Relaxed structures: Fe3Ni5

Films of Fe3Ni5 with (11-20) faces were cut to different thicknesses. Each has the bulk's composition, and bare surfaces. Indices refer to the conventional cell of the ordered crystal (R3m). On the cubic axes of the simpler crystal in which Fe and Ni aren't told apart, (11-20) is of the type {110}. The in-plane lattice was held at the bulk's, and all atoms relaxed.

Fe3Ni5 (R3m), spin-polarized, relaxed in r2SCAN:
{"group": "R3m", "cell": {"a": 2.499, "c": 49.064}, "sites": [["Fe", "3a", 0, 0, 0.3743], ["Fe", "3a", 0, 0, 0.6239], ["Fe", "3a", 0, 0, 0.7517], ["Ni", "3a", 0, 0, 0.1264], ["Ni", "3a", 0, 0, 0.249], ["Ni", "3a", 0, 0, 0.5009], ["Ni", "3a", 0, 0, 0.8746], ["Ni", "3a", 0, 0, 0.9992]]}

The (11-20) surface of Fe3Ni5 (R3m), 3.7 Å film, spin-polarized, relaxed in PBEsol:
24
Lattice="16.3101 0 0 -0.3723 4.2518 0 0 0 15.4642" pbc="T T F"
Fe 14.178 0.857 6.502
Fe 11.966 2.835 6.494
Ni 3.993 1.141 6.604
Ni 10.068 1.319 6.6
Ni -0.206 2.378 6.595
Ni 5.909 2.621 6.608
Fe 1.702 3.895 6.568
Ni 7.798 4.09 6.607
Ni 16.249 0.258 7.732
Ni 6.092 0.498 7.732
Fe 12.157 0.757 7.732
Fe 1.894 1.763 7.732
Ni 7.989 1.966 7.732
Fe 13.993 2.928 7.732
Ni 3.795 3.279 7.732
Ni 9.932 3.427 7.732
Ni 3.993 1.141 8.86
Ni 10.068 1.319 8.864
Ni -0.206 2.378 8.869
Ni 5.909 2.621 8.856
Fe 1.702 3.895 8.896
Ni 7.798 4.09 8.857
Fe 14.178 0.857 8.962
Fe 11.966 2.835 8.971

The (11-20) surface of Fe3Ni5 (R3m), 3.7 Å film, spin-polarized, relaxed in r2SCAN:
24
Lattice="16.4184 -0.0106 0 -0.3776 4.3118 0 0 0 15.4642" pbc="T T F"
Fe 14.278 0.876 6.494
Fe 12.017 2.884 6.483
Ni 4.041 1.135 6.609
Ni 10.112 1.32 6.604
Ni -0.203 2.428 6.607
Ni 5.948 2.634 6.612
Fe 1.729 3.95 6.562
Ni 7.838 4.139 6.612
Ni 16.37 0.266 7.732
Ni 6.147 0.48 7.732
Fe 12.217 0.782 7.732
Fe 1.926 1.79 7.732
Ni 8.024 1.99 7.732
Fe 14.078 2.971 7.732
Ni 3.843 3.31 7.732
Ni 9.969 3.45 7.732
Ni 4.041 1.135 8.855
Ni 10.112 1.32 8.86
Ni -0.203 2.428 8.857
Ni 5.948 2.634 8.853
Fe 1.729 3.95 8.903
Ni 7.838 4.139 8.852
Fe 14.278 0.876 8.97
Fe 12.017 2.884 8.981

The (11-20) surface of Fe3Ni5 (R3m), 4.9 Å film, spin-polarized, relaxed in PBEsol:
32
Lattice="16.3101 0 0 -0.3723 4.2518 0 0 0 16.6963" pbc="T T F"
Fe 14.196 0.796 6.451
Fe 11.97 2.892 6.458
Fe 1.699 3.874 6.54
Ni -0.203 2.351 6.645
Ni 5.899 2.624 6.65
Ni 7.798 4.111 6.647
Ni 3.97 1.13 6.663
Ni 10.079 1.356 6.651
Ni 16.263 0.224 7.645
Ni 6.088 0.503 7.686
Fe 12.166 0.785 7.658
Fe 1.882 1.745 7.71
Ni 7.984 1.984 7.692
Fe 14.003 2.901 7.671
Ni 3.788 3.27 7.661
Ni 9.919 3.469 7.661
Fe 14.189 0.775 9.025
Ni 3.975 1.144 9.035
Ni 10.106 1.343 9.036
Ni 5.902 2.629 9.01
Fe 11.98 2.911 9.038
Fe 1.696 3.871 8.986
Ni 7.798 4.11 9.005
Ni 16.077 2.349 9.051
Ni 6.085 0.498 10.047
Ni 7.984 1.985 10.05
Ni 3.784 3.256 10.033
Ni 9.893 3.482 10.045
Ni -0.016 0.225 10.051
Fe 12.156 0.766 10.238
Fe 1.885 1.748 10.156
Fe 14.01 2.922 10.245

The (11-20) surface of Fe3Ni5 (R3m), 4.9 Å film, spin-polarized, relaxed in r2SCAN:
32
Lattice="16.4184 -0.0106 0 -0.3776 4.3118 0 0 0 16.6963" pbc="T T F"
Fe 14.31 0.832 6.402
Fe 12.028 2.929 6.418
Fe 1.717 3.916 6.474
Ni 5.935 2.631 6.627
Ni 7.847 4.158 6.638
Ni 4.003 1.116 6.684
Ni 10.12 1.368 6.664
Ni -0.192 2.416 6.666
Ni 16.367 0.246 7.608
Fe 12.252 0.799 7.636
Ni 3.824 3.294 7.63
Ni 9.973 3.503 7.646
Ni 6.134 0.484 7.716
Fe 1.898 1.764 7.714
Ni 8.025 1.99 7.695
Fe 14.087 2.961 7.656
Fe 14.276 0.805 9.04
Ni 5.945 2.64 8.981
Fe 1.709 3.92 8.982
Ni 7.836 4.146 9.001
Ni 4.012 1.138 9.067
Ni 10.162 1.347 9.05
Ni 16.178 2.402 9.088
Fe 12.063 2.955 9.06
Ni -0.003 0.26 10.031
Ni 3.814 3.272 10.012
Ni 9.931 3.524 10.032
Ni 6.124 0.475 10.069
Ni 8.036 2.002 10.059
Fe 1.906 1.761 10.223
Fe 12.216 0.773 10.278
Fe 14.121 2.988 10.294

The (11-20) surface of Fe3Ni5 (R3m), 6.2 Å film, spin-polarized, relaxed in PBEsol:
40
Lattice="16.3101 0 0 -0.3723 4.2518 0 0 0 17.9284" pbc="T T F"
Fe 14.205 0.802 6.432
Fe 11.952 2.894 6.429
Fe 1.711 3.858 6.529
Ni 3.994 1.124 6.636
Ni 10.049 1.373 6.629
Ni -0.188 2.335 6.621
Ni 5.901 2.623 6.637
Ni 7.783 4.123 6.635
Fe 12.154 0.802 7.633
Fe 14 2.896 7.639
Ni 16.274 0.21 7.695
Ni 6.09 0.501 7.712
Fe 1.903 1.728 7.68
Ni 7.975 1.997 7.713
Ni 3.787 3.261 7.697
Ni 9.911 3.487 7.689
Fe 14.197 0.782 8.964
Ni 3.988 1.128 8.964
Ni 10.086 1.369 8.964
Ni 16.096 2.329 8.964
Ni 5.895 2.634 8.964
Fe 11.958 2.923 8.964
Fe 1.702 3.857 8.964
Ni 7.803 4.118 8.964
Ni 16.274 0.21 10.233
Ni 6.09 0.501 10.216
Fe 1.903 1.728 10.249
Ni 7.975 1.997 10.215
Ni 3.787 3.261 10.232
Ni 9.911 3.487 10.239
Fe 12.154 0.802 10.296
Fe 14 2.896 10.289
Ni 3.994 1.124 11.292
Ni 10.049 1.373 11.299
Ni -0.188 2.335 11.307
Ni 5.901 2.623 11.291
Ni 7.783 4.123 11.293
Fe 1.711 3.858 11.399
Fe 14.205 0.802 11.496
Fe 11.952 2.894 11.499

The (11-20) surface of Fe3Ni5 (R3m), 6.2 Å film, spin-polarized, relaxed in r2SCAN:
40
Lattice="16.4184 -0.0106 0 -0.3776 4.3118 0 0 0 17.9284" pbc="T T F"
Fe 14.331 0.787 6.401
Fe 11.969 2.965 6.391
Fe 1.761 3.895 6.463
Ni 4.043 1.121 6.633
Ni 10.078 1.399 6.63
Ni -0.169 2.369 6.632
Ni 5.941 2.644 6.616
Ni 7.815 4.186 6.615
Fe 12.216 0.841 7.599
Fe 1.935 1.732 7.648
Fe 14.086 2.917 7.609
Ni -0.01 0.207 7.684
Ni 6.145 0.502 7.712
Ni 8.001 2.025 7.713
Ni 3.832 3.296 7.692
Ni 9.935 3.538 7.685
Fe 14.299 0.77 8.964
Ni 4.017 1.13 8.964
Ni 10.144 1.389 8.964
Ni 16.205 2.347 8.964
Ni 5.927 2.661 8.964
Fe 12.008 2.997 8.964
Fe 1.735 3.875 8.964
Ni 7.846 4.179 8.964
Ni -0.01 0.207 10.244
Ni 6.145 0.502 10.217
Ni 8.001 2.025 10.215
Ni 3.832 3.296 10.237
Ni 9.935 3.538 10.243
Fe 12.216 0.841 10.33
Fe 1.935 1.732 10.28
Fe 14.086 2.917 10.32
Ni 4.043 1.121 11.296
Ni 10.078 1.399 11.299
Ni -0.169 2.369 11.297
Ni 5.941 2.644 11.313
Ni 7.815 4.186 11.313
Fe 14.331 0.787 11.528
Fe 11.969 2.965 11.537
Fe 1.761 3.895 11.465
